BaCo2GeP (I4mm)

BaCo2GeP was derived from SrCo2GeP (I4mm) by replacing Sr by Ba.

Method
Our DFT code relaxed the cell in r2SCAN, with our DFT code's soft PAW datasets, plane waves to 500 eV, Gaussian smearing of 0.1 eV. A copy was also relaxed with PBEsol (our DFT code).

Computing times, on virtual CPUs of a shared AMD EPYC server
Method | k-points | One run
r2SCAN (our DFT code) | 10×10×10 | 84 s on 1 CPU
PBEsol (our DFT code) | 10×10×10 | 42 s on 1 CPU
OFR2 (VASP) | 10×10×10 | not given
r2SCAN+rVV10 (our DFT code) | 10×10×10 | 40 s on 1 CPU
HSE06 (our DFT code) | 8×8×8 | 1.8 min on 6 CPUs
PBEsol+DMFT (w2dynamics) | 12×12×12 | not given
One run is the wall time to compute the 5-atom cell from scratch, at fixed geometry with those k-points, plus any analysis of its bands, orbitals and charges, which differs between methods. DMFT's k-points and times are for primitive cells, which can have fewer atoms, and one run covers its bands and all the iterations of its loop.

The properties listed below are for a state with no moment on Co. The formation energy's elemental references include orthorhombic P. The plasma energy is the unscreened one, from the bands' slopes on the Fermi surface, which was sampled on a fine grid of its own, and not on the k-mesh. It is not the plasmon's energy, which is shifted by transitions between bands. Among metals that have been measured, Drude fits to optical data mostly come within 10% of such values for simple and noble metals. They are up to about 40% lower for transition metals and their compounds, and lower still for strongly correlated ones. The mean over directions is a root mean square. The resistivity is only the part that phonons cause in a perfect, ordered crystal, by the Boltzmann equation with harmonic phonons and no thermal expansion. In tests, half of 74 compounds measured 1.1 to 2 times r2SCAN's value, or 1.2 to 2.1 times PBEsol's, in part from their defects. A quarter measured more, carbides often several times as much, and a few about a third less than was computed. The mean over directions is the inverse of the mean conductivity, and is near a polycrystal's value.

Properties
Property | Method and value
Formation energy (eV/atom) | r2SCAN gives −0.617, PBEsol gives −0.698
Volume per atom (Å³) | r2SCAN gives 18.59, PBEsol gives 18.00
Resistivity from phonons at 300 K (mean over directions), in μΩ cm | r2SCAN gives 21.4, PBEsol gives 25.6
Drude plasma energy (mean over directions), in eV | r2SCAN gives 3.49, PBEsol gives 3.53

It has no band gap in r2SCAN. It has none in HSE06 either. Dynamical mean-field theory (PBEsol+DMFT in w2dynamics; U = 7.3 eV and J = 0.88 eV on Co d; a static U of 2 eV on P p) describes the paramagnet at 600 K. Such results depend on U and J, and some true Mott insulators stay metals. The paramagnet is a Fermi liquid. It has a mass enhancement of 1.2 and no large unscreened d moment.

Stability
At 0 K, r2SCAN finds no imaginary vibration in a supercell of 320 atoms.

Structure
The crystal is tetragonal (I4mm). Its primitive cell in fractional coordinates:
a, b, c = 3.784, 3.784, 7.02 Å; α, β, γ = 105.63°, 105.63°, 90°
P 0.3475 0.3475 0.6949
Co 0.7653 0.2653 0.5306
Co 0.2653 0.7653 0.5306
Ge 0.6616 0.6616 0.3232
Ba 0.9998 0.9998 0.9996